Relaxed structures: AlGa2PAs2

A uniaxial stress strained AlGa2PAs2 along [100]. Positive strain is tensile. Indices refer to the conventional cell of the ordered crystal (I-4m2). The atoms and the rest of the lattice relaxed, so that the only stress is the imposed one.

AlGa2PAs2 (I-4m2), relaxed in r2SCAN+D4 (our DFT code):
{"group": "I-4m2", "cell": {"a": 3.944, "c": 16.737}, "sites": [["Al", "2a", 0, 0, 0], ["As", "4f", 0, 0.5, 0.0852], ["Ga", "4e", 0, 0, 0.3293], ["P", "2d", 0, 0.5, 0.75]]}

AlGa2PAs2 (I-4m2), relaxed in LDA (CP2K):
{"group": "I-4m2", "cell": {"a": 3.926, "c": 16.652}, "sites": [["Al", "2a", 0, 0, 0], ["As", "4f", 0, 0.5, 0.0852], ["Ga", "4e", 0, 0, 0.3292], ["P", "2d", 0, 0.5, 0.75]]}

AlGa2PAs2 (I-4m2), +1% uniaxial strain along [100], relaxed in r2SCAN (our DFT code):
{"group": "Imm2", "cell": {"a": 3.958, "b": 3.999, "c": 16.725}, "sites": [["Al", "2a", 0, 0, 0.9998], ["As", "2b", 0, 0.5, 0.5854], ["As", "2b", 0, 0.5, 0.9151], ["Ga", "2a", 0, 0, 0.3291], ["Ga", "2a", 0, 0, 0.6704], ["P", "2b", 0, 0.5, 0.2502]]}

AlGa2PAs2 (I-4m2), +1% uniaxial strain along [100], relaxed in PBEsol (our DFT code):
{"group": "Imm2", "cell": {"a": 3.952, "b": 3.992, "c": 16.698}, "sites": [["Al", "2a", 0, 0, 0.9998], ["As", "2b", 0, 0.5, 0.5857], ["As", "2b", 0, 0.5, 0.9148], ["Ga", "2a", 0, 0, 0.3289], ["Ga", "2a", 0, 0, 0.6706], ["P", "2b", 0, 0.5, 0.2502]]}

AlGa2PAs2 (I-4m2), +1% uniaxial strain along [100], relaxed in LDA (CP2K):
{"group": "Imm2", "cell": {"a": 3.925, "b": 3.965, "c": 16.578}, "sites": [["Al", "2a", 0, 0, 0.9998], ["As", "2b", 0, 0.5, 0.5854], ["As", "2b", 0, 0.5, 0.9151], ["Ga", "2a", 0, 0, 0.3289], ["Ga", "2a", 0, 0, 0.6706], ["P", "2b", 0, 0.5, 0.2502]]}

AlGa2PAs2 (I-4m2), +2% uniaxial strain along [100], relaxed in r2SCAN (our DFT code):
{"group": "Imm2", "cell": {"a": 3.958, "b": 4.038, "c": 16.65}, "sites": [["Al", "2a", 0, 0, 0.9995], ["As", "2b", 0, 0.5, 0.5856], ["As", "2b", 0, 0.5, 0.9153], ["Ga", "2a", 0, 0, 0.3289], ["Ga", "2a", 0, 0, 0.6702], ["P", "2b", 0, 0.5, 0.2504]]}

AlGa2PAs2 (I-4m2), +2% uniaxial strain along [100], relaxed in PBEsol (our DFT code):
{"group": "Imm2", "cell": {"a": 3.952, "b": 4.032, "c": 16.62}, "sites": [["Al", "2a", 0, 0, 0.9995], ["As", "2b", 0, 0.5, 0.5859], ["As", "2b", 0, 0.5, 0.9151], ["Ga", "2a", 0, 0, 0.3287], ["Ga", "2a", 0, 0, 0.6704], ["P", "2b", 0, 0.5, 0.2504]]}

AlGa2PAs2 (I-4m2), +2% uniaxial strain along [100], relaxed in LDA (CP2K):
{"group": "Imm2", "cell": {"a": 3.924, "b": 4.004, "c": 16.502}, "sites": [["Al", "2a", 0, 0, 0.9995], ["As", "2b", 0, 0.5, 0.5857], ["As", "2b", 0, 0.5, 0.9154], ["Ga", "2a", 0, 0, 0.3287], ["Ga", "2a", 0, 0, 0.6704], ["P", "2b", 0, 0.5, 0.2504]]}

AlGa2PAs2 (I-4m2), +3% uniaxial strain along [100], relaxed in r2SCAN (our DFT code):
{"group": "Imm2", "cell": {"a": 3.957, "b": 4.078, "c": 16.575}, "sites": [["Al", "2a", 0, 0, 0.9993], ["As", "2b", 0, 0.5, 0.5858], ["As", "2b", 0, 0.5, 0.9156], ["Ga", "2a", 0, 0, 0.3287], ["Ga", "2a", 0, 0, 0.67], ["P", "2b", 0, 0.5, 0.2505]]}

AlGa2PAs2 (I-4m2), +3% uniaxial strain along [100], relaxed in PBEsol (our DFT code):
{"group": "Imm2", "cell": {"a": 3.951, "b": 4.072, "c": 16.54}, "sites": [["Al", "2a", 0, 0, 0.9993], ["As", "2b", 0, 0.5, 0.5862], ["As", "2b", 0, 0.5, 0.9154], ["Ga", "2a", 0, 0, 0.3284], ["Ga", "2a", 0, 0, 0.6702], ["P", "2b", 0, 0.5, 0.2506]]}

AlGa2PAs2 (I-4m2), +3% uniaxial strain along [100], relaxed in r2SCAN+D4 (our DFT code):
{"group": "Imm2", "cell": {"a": 3.943, "b": 4.063, "c": 16.507}, "sites": [["Al", "2a", 0, 0, 0.9993], ["As", "2b", 0, 0.5, 0.5859], ["As", "2b", 0, 0.5, 0.9156], ["Ga", "2a", 0, 0, 0.3287], ["Ga", "2a", 0, 0, 0.67], ["P", "2b", 0, 0.5, 0.2506]]}

AlGa2PAs2 (I-4m2), +3% uniaxial strain along [100], relaxed in LDA (CP2K):
{"group": "Imm2", "cell": {"a": 3.924, "b": 4.043, "c": 16.424}, "sites": [["Al", "2a", 0, 0, 0.9993], ["As", "2b", 0, 0.5, 0.5859], ["As", "2b", 0, 0.5, 0.9156], ["Ga", "2a", 0, 0, 0.3285], ["Ga", "2a", 0, 0, 0.6701], ["P", "2b", 0, 0.5, 0.2506]]}

AlGa2PAs2 (I-4m2), +3% uniaxial strain along [100], other dimensions held, relaxed in r2SCAN (our DFT code):
{"group": "Imm2", "cell": {"a": 3.959, "b": 4.078, "c": 16.806}, "sites": [["Al", "2a", 0, 0, 0.9994], ["As", "2b", 0, 0.5, 0.5858], ["As", "2b", 0, 0.5, 0.9156], ["Ga", "2a", 0, 0, 0.3288], ["Ga", "2a", 0, 0, 0.67], ["P", "2b", 0, 0.5, 0.2505]]}

AlGa2PAs2 (I-4m2), +3% uniaxial strain along [100], other dimensions held, relaxed in PBEsol (our DFT code):
{"group": "Imm2", "cell": {"a": 3.953, "b": 4.072, "c": 16.776}, "sites": [["Al", "2a", 0, 0, 0.9993], ["As", "2b", 0, 0.5, 0.5861], ["As", "2b", 0, 0.5, 0.9153], ["Ga", "2a", 0, 0, 0.3285], ["Ga", "2a", 0, 0, 0.6702], ["P", "2b", 0, 0.5, 0.2505]]}

AlGa2PAs2 (I-4m2), +3% uniaxial strain along [100], other dimensions held, relaxed in LDA (CP2K):
{"group": "Imm2", "cell": {"a": 3.926, "b": 4.043, "c": 16.652}, "sites": [["Al", "2a", 0, 0, 0.9994], ["As", "2b", 0, 0.5, 0.5859], ["As", "2b", 0, 0.5, 0.9156], ["Ga", "2a", 0, 0, 0.3286], ["Ga", "2a", 0, 0, 0.6701], ["P", "2b", 0, 0.5, 0.2505]]}
